Relaxed structures: NiAgCu5

Films of NiAgCu5 with (11-20) faces were cut to different thicknesses. Each has the bulk's composition, and bare surfaces. The in-plane lattice was held at the bulk's, and all atoms relaxed.

NiAgCu5 (R3m), spin-polarized, relaxed in r2SCAN:
{"group": "R3m", "cell": {"a": 2.594, "c": 44.006}, "sites": [["Ag", "3a", 0, 0, 0.7134], ["Cu", "3a", 0, 0, 0.1453], ["Cu", "3a", 0, 0, 0.2839], ["Cu", "3a", 0, 0, 0.4326], ["Cu", "3a", 0, 0, 0.5711], ["Cu", "3a", 0, 0, 0.8583], ["Ni", "3a", 0, 0, 0.9953]]}

NiAgCu5 (R3m), spin-polarized, relaxed in PBEsol:
{"group": "R3m", "cell": {"a": 2.583, "c": 43.742}, "sites": [["Ag", "3a", 0, 0, 0.2866], ["Cu", "3a", 0, 0, 0.1418], ["Cu", "3a", 0, 0, 0.4288], ["Cu", "3a", 0, 0, 0.5677], ["Cu", "3a", 0, 0, 0.7159], ["Cu", "3a", 0, 0, 0.8549], ["Ni", "3a", 0, 0, 0.0044]]}

The (11-20) surface of NiAgCu5 (R3m), 3.9 Å film, spin-polarized, relaxed in r2SCAN:
21
Lattice="14.7448 0.0024 0 -0.4571 4.4697 0 0 0 15.5827" pbc="T T F"
Ag 12.325 3.486 6.275
Cu 10.33 0.355 6.592
Cu 2.059 0.935 6.61
Cu 8.191 1.65 6.609
Cu 5.985 2.892 6.607
Cu 3.809 4.16 6.605
Ni -0.061 2.17 6.673
Cu 6.223 0.663 7.791
Ag 12.497 1.235 7.791
Cu 4.024 1.92 7.791
Cu 10.172 2.622 7.791
Cu 1.857 3.197 7.791
Cu 7.946 3.868 7.791
Ni -0.317 4.387 7.791
Ni -0.061 2.17 8.91
Cu 10.33 0.355 8.991
Cu 2.059 0.935 8.973
Cu 8.191 1.65 8.974
Cu 5.985 2.892 8.976
Cu 3.809 4.16 8.978
Ag 12.325 3.486 9.307

The (11-20) surface of NiAgCu5 (R3m), 3.9 Å film, spin-polarized, relaxed in PBEsol:
21
Lattice="14.6567 0 0 -0.4551 4.4502 0 0 0 15.5827" pbc="T T F"
Ag 12.246 3.461 6.301
Cu 10.286 0.345 6.594
Cu 2.035 0.935 6.612
Cu 8.15 1.637 6.611
Cu 5.951 2.879 6.608
Cu 3.782 4.146 6.606
Ni -0.07 2.169 6.679
Cu 6.188 0.66 7.791
Ag 12.433 1.222 7.791
Cu 3.995 1.914 7.791
Cu 10.123 2.6 7.791
Cu 1.836 3.191 7.791
Cu 7.906 3.846 7.791
Ni -0.337 4.376 7.791
Ni -0.07 2.169 8.903
Cu 10.286 0.345 8.989
Cu 2.035 0.935 8.971
Cu 8.15 1.637 8.972
Cu 5.951 2.879 8.975
Cu 3.782 4.146 8.977
Ag 12.246 3.461 9.281

The (11-20) surface of NiAgCu5 (R3m), 5.2 Å film, spin-polarized, relaxed in r2SCAN:
28
Lattice="14.7448 0.0024 0 -0.4571 4.4697 0 0 0 16.8741" pbc="T T F"
Ag 12.33 3.472 6.205
Cu 10.318 0.344 6.638
Cu 2.062 0.937 6.681
Cu 8.179 1.638 6.663
Ni -0.052 2.175 6.743
Cu 5.996 2.908 6.67
Cu 3.809 4.172 6.672
Cu 6.221 0.675 7.741
Ag 12.504 1.221 7.662
Cu 4.033 1.937 7.735
Cu 10.157 2.601 7.717
Cu 1.854 3.198 7.746
Cu 7.952 3.864 7.752
Ni -0.324 4.393 7.787
Cu 2.083 0.963 9.128
Cu 8.181 1.629 9.122
Ni -0.095 2.158 9.087
Cu 5.993 2.91 9.133
Cu 3.804 4.172 9.14
Cu 10.386 0.366 9.157
Ag 12.275 3.456 9.212
Ni -0.28 4.41 10.131
Cu 6.224 0.673 10.205
Cu 4.037 1.937 10.202
Cu 10.089 2.579 10.236
Cu 1.834 3.172 10.193
Cu 7.951 3.873 10.211
Ag 12.558 1.237 10.669

The (11-20) surface of NiAgCu5 (R3m), 5.2 Å film, spin-polarized, relaxed in PBEsol:
28
Lattice="14.6567 0 0 -0.4551 4.4502 0 0 0 16.8741" pbc="T T F"
Ag 12.263 3.462 6.238
Cu 10.273 0.338 6.641
Cu 2.038 0.934 6.672
Cu 8.137 1.626 6.664
Cu 5.961 2.892 6.671
Cu 3.779 4.149 6.676
Ni -0.063 2.171 6.755
Cu 6.185 0.668 7.745
Ag 12.434 1.221 7.683
Cu 4.003 1.926 7.738
Cu 10.108 2.584 7.72
Cu 1.829 3.184 7.762
Cu 7.912 3.841 7.755
Ni -0.334 4.379 7.764
Cu 2.057 0.959 9.112
Cu 8.14 1.616 9.119
Ni -0.106 2.154 9.11
Cu 5.958 2.894 9.129
Cu 3.776 4.151 9.136
Cu 10.336 0.359 9.154
Ag 12.207 3.446 9.191
Ni -0.291 4.396 10.119
Cu 6.189 0.667 10.203
Cu 4.007 1.924 10.198
Cu 10.045 2.563 10.233
Cu 1.811 3.159 10.202
Cu 7.909 3.851 10.21
Ag 12.491 1.237 10.636

The (11-20) surface of NiAgCu5 (R3m), 6.5 Å film, spin-polarized, relaxed in r2SCAN:
35
Lattice="14.7448 0.0024 0 -0.4571 4.4697 0 0 0 18.1654" pbc="T T F"
Ag 12.375 3.494 6.14
Cu 10.288 0.309 6.613
Cu 2.075 0.94 6.67
Cu 8.17 1.63 6.663
Cu 5.984 2.894 6.666
Cu 3.816 4.167 6.665
Ni -0.03 2.203 6.759
Ag 12.484 1.233 7.592
Cu 6.222 0.664 7.794
Cu 4.03 1.923 7.799
Cu 10.145 2.587 7.758
Cu 1.872 3.208 7.81
Cu 7.937 3.856 7.8
Ni -0.311 4.422 7.804
Cu 10.357 0.342 9.083
Cu 2.05 0.959 9.083
Cu 8.191 1.633 9.083
Ni -0.091 2.2 9.083
Cu 5.988 2.891 9.083
Ag 12.296 3.473 9.083
Cu 3.813 4.171 9.083
Cu 6.222 0.664 10.372
Cu 4.03 1.923 10.367
Cu 10.145 2.587 10.407
Cu 1.872 3.208 10.356
Cu 7.937 3.856 10.365
Ni -0.311 4.422 10.362
Ag 12.484 1.233 10.574
Ni -0.03 2.203 11.406
Cu 2.075 0.94 11.495
Cu 8.17 1.63 11.503
Cu 5.984 2.894 11.499
Cu 3.816 4.167 11.5
Cu 10.288 0.309 11.552
Ag 12.375 3.494 12.026

The (11-20) surface of NiAgCu5 (R3m), 6.5 Å film, spin-polarized, relaxed in PBEsol:
35
Lattice="14.6567 0 0 -0.4551 4.4502 0 0 0 18.1654" pbc="T T F"
Ag 12.305 3.479 6.183
Cu 10.252 0.306 6.625
Cu 2.045 0.938 6.674
Cu 8.13 1.618 6.671
Cu 5.948 2.879 6.673
Cu 3.782 4.146 6.673
Ni -0.041 2.195 6.764
Ag 12.427 1.23 7.613
Cu 6.185 0.658 7.799
Cu 3.996 1.915 7.803
Cu 10.103 2.571 7.762
Cu 1.838 3.194 7.813
Cu 7.898 3.835 7.804
Ni -0.325 4.405 7.806
Cu 10.312 0.338 9.083
Cu 2.026 0.957 9.083
Cu 8.151 1.623 9.083
Ni -0.102 2.188 9.083
Cu 5.952 2.875 9.083
Ag 12.224 3.456 9.083
Cu 3.78 4.153 9.083
Cu 6.185 0.658 10.367
Cu 3.996 1.915 10.363
Cu 10.103 2.571 10.403
Cu 1.838 3.194 10.352
Cu 7.898 3.835 10.361
Ni -0.325 4.405 10.359
Ag 12.427 1.23 10.552
Ni -0.041 2.195 11.401
Cu 10.252 0.306 11.54
Cu 2.045 0.938 11.492
Cu 8.13 1.618 11.495
Cu 5.948 2.879 11.493
Cu 3.782 4.146 11.493
Ag 12.305 3.479 11.983
